Computed properties of Mn4SSeTe2 (R3m)

This crystal was derived from Cd4SSeTe2 (R3m; itself made from CdTe by substitution) by replacing Cd by Mn.

The geometry is from PBE (VASP, 500 eV cutoff) under symmetry constraints. Values from the machine-learned potential MACE-MPA-0 follow a separate relaxation.

Computing times, on virtual CPUs of a shared server
Method | k-points | One run
PBE (VASP) | 10×10×10 | 6 min on 12 CPUs
LAK (VASP) | 10×10×10 | 77 min on 16 CPUs
MACE-MPA-0 | n/a | under 1 s on 1 CPU
One run is the wall time to compute the 8-atom cell from scratch, at fixed geometry with those k-points, plus any analysis of its bands, orbitals and charges, which differs between methods.

The density of states is a broadened average over interpolated bands, and can be 20% or more from the value at the Fermi level itself. The orbitals' densities at the program's own Fermi level add up to more than the PBE density of states. Two such values in three are over 10% too low, and some by half. The formation energy's elemental references include antiferromagnetic fcc Mn and the S8 molecule. The spins were started parallel, and another order may lie lower.

The crystal is trigonal (R3m). Its primitive cell in JSON:
{"lattice_angstrom": [[-4.26, 0.0, 0.0], [-2.13, 3.6893, 0.0], [0.0, 2.4595, -14.1652]], "species": ["S", "Se", "Mn", "Mn", "Mn", "Mn", "Te", "Te"], "fractional": [[0.0605, 0.8789, 0.1816], [0.3175, 0.365, 0.9525], [0.0033, 0.9935, 0.0098], [0.7406, 0.5187, 0.2219], [0.4997, 0.0006, 0.4991], [0.2578, 0.4843, 0.7735], [0.8064, 0.3872, 0.4192], [0.5641, 0.8718, 0.6923]]}

At 0 K, MACE-MPA-0 finds no imaginary vibration in a supercell of 32 atoms.

Property | PBE | MACE-MPA-0
Formation energy (eV/atom) | −0.213 | −0.275
Spin moment per atom (μB) | 2.46 | n/a
Volume per atom (Å³) | 27.83 | 28.66
Bulk modulus (GPa) | n/a | 37
Density of states at E_F (states/eV per atom) | 0.38 | n/a

It has no band gap in PBE, and the states at the Fermi level are mainly Mn d.